Relaxed structures: ScSb

In ScSb, a fraction x of the Sb atoms was replaced by Bi. Every composition used one cell of 8 atoms with 4 of these sites, and the atoms and the lattice relaxed.

Sc2BiSb (P4/mmm), relaxed in PBEsol (VASP):
{"group": "P4/mmm", "cell": {"a": 4.155, "c": 5.876}, "sites": [["Bi", "1b", 0, 0, 0.5], ["Sb", "1c", 0.5, 0.5, 0], ["Sc", "1a", 0, 0, 0], ["Sc", "1d", 0.5, 0.5, 0.5]]}

Sc2BiSb (P4/mmm), relaxed in LDA (ABINIT):
{"group": "P4/mmm", "cell": {"a": 4.108, "c": 5.808}, "sites": [["Bi", "1b", 0, 0, 0.5], ["Sb", "1c", 0.5, 0.5, 0], ["Sc", "1a", 0, 0, 0], ["Sc", "1d", 0.5, 0.5, 0.5]]}
